Hexagonal Hf3Pt2Ag3 from first principles

This crystal was built from Sc3Pt2Ag3 (P-62m) by replacing Sc by Hf.

We optimised the atoms and lattice with plane-wave r2SCAN in our DFT code, keeping the symmetry. For comparison we relaxed it with the hybrid HSE06 (our DFT code), PBEsol (our DFT code) and the machine-learned potential MACE-MPA-0.

Computing times, on virtual CPUs of a shared AMD EPYC server
Method | k-points | One run
r2SCAN (our DFT code) | 6×6×11 | 97 s on 1 CPU
PBEsol (our DFT code) | 6×6×11 | 75 s on 1 CPU
r2SCAN+rVV10 (VASP) | 6×6×11 | not given
r2SCAN-L (VASP) | 6×6×11 | not given
HSE06 (our DFT code) | 5×5×9 | 80 s on 8 CPUs
MACE-MPA-0 | n/a | under 1 s on 1 CPU
One run is the wall time to compute the 8-atom cell from scratch, at fixed geometry with those k-points, plus any analysis of its bands, orbitals and charges, which differs between methods.

HSE06 tends to make a metal's bands too wide and its moments too large, so a GGA is often nearer to measurement. The density of states is a broadened average over interpolated bands, and can be 20% or more from the value at the Fermi level itself.

The crystal is hexagonal (P-62m). Its primitive cell in extended XYZ format, in Å:
8
Lattice="7.2525 0 0 -3.6263 6.2809 0 0 0 3.3191" pbc="T T T"
Hf -2.118 3.669 0
Hf 4.237 0 0
Hf 1.508 2.612 0
Ag -0.822 1.423 1.66
Ag 1.643 0 1.66
Ag 2.805 4.858 1.66
Pt 3.626 2.094 1.66
Pt 0 4.187 1.66

Property | r2SCAN | HSE06 | PBEsol | MACE-MPA-0
Formation energy (eV/atom) | −0.558 | −0.594 | −0.538 | −0.552
Volume per atom (Å³) | 18.90 | 19.07 | 18.45 | 19.27
Bulk modulus (GPa) | 140 | 134 | 146 | 117
Density of states within 0.4 eV of E_F (states/eV per atom) | 0.49 | 0.38 | 0.53 | n/a
Shear modulus (GPa) | 51 | 43 | 56 | 40
Debye temperature from elasticity (K) | 242 | 224 | 252 | 214

It has no band gap in r2SCAN. It has none in HSE06 either.

At 0 K, PBEsol finds no imaginary vibration at the zone centre, though MACE-MPA-0 finds it unstable, with imaginary vibration in a supercell of 32 atoms (down to 55i cm⁻¹).